WNbIr2O8 (Pmmm)

WNbIr2O8 was derived from WRuIr2O8 (Pmmm; itself made from IrO2 by substitution) by replacing Ru by Nb.

Structure relaxed by PBE in the program VASP. Relaxed separately: the machine-learned potential MACE-MPA-0.

Computing times, on virtual CPUs of a shared server
Method | k-points | One run
PBE (VASP) | 10×5×5 | 3.1 min on 4 CPUs
TPSS (VASP) | 10×5×5 | 6.4 min on 4 CPUs
MACE-MPA-0 | n/a | under 1 s on 1 CPU
One run is the wall time to compute the 12-atom cell from scratch, at fixed geometry with those k-points, plus any analysis of its bands, orbitals and charges, which differs between methods.

The density of states is a broadened average over interpolated bands, and can be 20% or more from the value at the Fermi level itself.

Formation energy (eV/atom): PBE gives −1.542
Volume per atom (Å³): PBE gives 11.43, MACE-MPA-0 gives 11.73
Bulk modulus (GPa): MACE-MPA-0 gives 223
Density of states within 0.4 eV of E_F (states/eV per atom): PBE gives 0.32

It has no band gap in PBE, and the states at the Fermi level are mainly Ir d, W d and O p.

At 0 K, MACE-MPA-0 finds it unstable, with imaginary vibration at the zone centre (down to 141i cm⁻¹).

The crystal is orthorhombic (Pmmm). Its primitive cell in extended XYZ format, in Å:
12
Lattice="-3.0962 0 0 0 -6.6004 0 0 0 6.7146" pbc="T T T"
O 0 -1.995 0
O -1.548 -3.3 2.037
O 0 -4.605 0
O -1.548 -3.3 4.678
O 0 -5.254 3.357
O -1.548 0 5.4
O 0 -1.347 3.357
O -1.548 0 1.314
Nb 0 0 0
W 0 -3.3 3.357
Ir -1.548 -3.3 0
Ir -1.548 0 3.357